Relaxed structures: AgAl6

Films of AgAl6 with (100) faces were cut to different thicknesses. Each has the bulk's composition, and bare surfaces. Indices refer to the conventional cell of the ordered crystal (C2/m). On the cubic axes of the simpler crystal in which Al and Ag aren't told apart, (100) is of the type {310}. The in-plane lattice was held at the bulk's, and all atoms relaxed.

The (100) surface of AgAl6 (C2/m), 4.3 Å film, relaxed in PBEsol (GPAW):
7
Lattice="4.0552 0 0 0 6.5071 0 0 0 16.776" pbc="T T F"
Al 0 2.053 6.757
Al 2.028 0.186 7.234
Al 0 4.72 7.45
Ag 2.028 2.682 8.388
Al 0 0.645 9.326
Al 2.028 5.178 9.542
Al 0 3.311 10.019

The (100) surface of AgAl6 (C2/m), 8.7 Å film, relaxed in PBEsol (GPAW):
14
Lattice="4.0552 0 0 0 6.5071 0 0 0 21.1211" pbc="T T F"
Al 0 1.98 6.693
Al 2.028 0.098 7.061
Al 0 4.606 7.6
Ag 2.028 2.612 8.478
Al 0 0.597 9.045
Al 2.028 5.227 9.553
Al 0 3.411 10.193
Al 2.028 1.382 10.928
Al 0 6.073 11.568
Al 2.028 4.196 12.076
Ag 0 2.181 12.643
Al 2.028 0.187 13.521
Al 0 4.695 14.06
Al 2.028 2.813 14.428

The (100) surface of AgAl6 (C2/m), 13.0 Å film, relaxed in PBEsol (GPAW):
21
Lattice="4.0552 0 0 0 6.5071 0 0 0 25.4662" pbc="T T F"
Al 0 2.052 6.616
Al 2.028 0.167 7.028
Al 0 4.619 7.547
Ag 2.028 2.629 8.493
Al 0 0.636 8.979
Al 2.028 5.222 9.504
Al 0 3.354 10.231
Al 2.028 1.366 10.874
Al 0 5.966 11.451
Al 2.028 4.085 12.112
Ag 0 2.111 12.733
Al 2.028 0.137 13.354
Al 0 4.763 14.015
Al 2.028 2.855 14.592
Al 0 0.867 15.235
Al 2.028 5.506 15.963
Al 0 3.586 16.487
Ag 2.028 1.592 16.973
Al 0 6.11 17.919
Al 2.028 4.054 18.438
Al 0 2.169 18.85
